Relaxed structures: MoP

Films of MoP with (10-10) faces were cut to different thicknesses. Each has the bulk's composition, and bare surfaces. The in-plane lattice was held at the bulk's, and all atoms relaxed.

MoP (P63/mmc), relaxed in LDA (GPAW):
{"group": "P6_3/mmc", "cell": {"a": 3.179, "c": 6.36}, "sites": [["Mo", "2a", 0, 0, 0], ["P", "2d", "1/3", "2/3", 0.75]]}

The (10-10) surface of MoP (P63/mmc), 5.5 Å film, relaxed in LDA (GPAW):
8
Lattice="3.179 0 0 0 6.3602 0 0 0 17.598" pbc="T T F"
P 0 4.77 6.474
Mo 1.59 3.264 7.582
Mo 1.59 6.276 7.582
P 0 1.59 8.198
P 1.59 4.77 9.4
Mo 0 0.084 10.016
Mo 0 3.096 10.016
P 1.59 1.59 11.124

The (10-10) surface of MoP (P63/mmc), 8.3 Å film, relaxed in LDA (GPAW):
12
Lattice="3.179 0 0 0 6.3602 0 0 0 20.3567" pbc="T T F"
P 0 4.77 6.477
Mo 1.59 3.237 7.571
Mo 1.59 6.304 7.571
P 0 1.59 8.265
P 1.59 4.77 9.277
Mo 0 0 10.178
Mo 0 3.18 10.178
P 1.59 1.59 11.08
P 0 4.77 12.091
Mo 1.59 0.056 12.785
Mo 1.59 3.124 12.785
P 0 1.59 13.88

The (10-10) surface of MoP (P63/mmc), 11.0 Å film, relaxed in LDA (GPAW):
16
Lattice="3.179 0 0 0 6.3602 0 0 0 23.1155" pbc="T T F"
P 0 4.77 6.485
Mo 1.59 3.233 7.59
Mo 1.59 6.307 7.59
P 0 1.59 8.247
P 1.59 4.77 9.282
Mo 0 0.014 10.179
Mo 0 3.166 10.179
P 1.59 1.59 11.113
P 0 4.77 12.002
Mo 1.59 3.194 12.936
Mo 1.59 6.346 12.936
P 0 1.59 13.833
P 1.59 4.77 14.869
Mo 0 0.053 15.525
Mo 0 3.127 15.525
P 1.59 1.59 16.63
